Relaxed structures: Sc4Te3Se

The Se and Te atoms of Sc4Te3Se were arranged in different patterns on the sites that they share. All patterns used one cell of 16 atoms with 8 of these sites, and the atoms and the lattice relaxed.

Sc4Te3Se (Cmmm), relaxed in r2SCAN (VASP):
{"group": "Cmmm", "cell": {"a": 8.211, "b": 11.607, "c": 4.086}, "sites": [["Sc", "4g", 0.2183, 0, 0], ["Sc", "4j", 0, 0.2297, 0.5], ["Se", "2d", 0, 0, 0.5], ["Te", "2c", 0, 0.5, 0.5], ["Te", "4e", 0.25, 0.25, 0]]}

Sc4Te3Se (Cmmm), relaxed in PBEsol (Quantum ESPRESSO):
{"group": "Cmmm", "cell": {"a": 8.1, "b": 11.43, "c": 4.019}, "sites": [["Sc", "4g", 0.2195, 0, 0], ["Sc", "4j", 0, 0.231, 0.5], ["Se", "2d", 0, 0, 0.5], ["Te", "2c", 0, 0.5, 0.5], ["Te", "4e", 0.25, 0.25, 0]]}

Sc4Te3Se (Pm-3m), Imma order with 50% unlike pairs, unstable to distortion according to a learned potential, relaxed in PBEsol (Quantum ESPRESSO):
{"group": "Pm-3m", "cell": {"a": 5.714}, "sites": [["Sc", "1a", 0, 0, 0], ["Sc", "3c", 0, 0.5, 0.5], ["Se", "1b", 0.5, 0.5, 0.5], ["Te", "3d", 0, 0, 0.5]]}

Sc4Te3Se (Fm-3m), unstable to distortion according to a learned potential, relaxed in PBEsol (Quantum ESPRESSO):
{"group": "Fm-3m", "cell": {"a": 11.435}, "sites": [["Sc", "8c", 0.25, 0.25, 0.25], ["Sc", "24e", 0, 0, 0.2609], ["Se", "4a", 0, 0, 0], ["Se", "4b", 0, 0, 0.5], ["Te", "24d", 0, 0.25, 0.25]]}

Sc4Te3Se (Cmmm), Imma order with 42% unlike pairs, relaxed in PBEsol (Quantum ESPRESSO):
{"group": "Cmmm", "cell": {"a": 8.1, "b": 11.43, "c": 4.019}, "sites": [["Sc", "4g", 0.2194, 0.5, 0], ["Sc", "4j", 0, 0.269, 0.5], ["Se", "2c", 0, 0.5, 0.5], ["Te", "2d", 0, 0, 0.5], ["Te", "4e", 0.25, 0.25, 0]]}
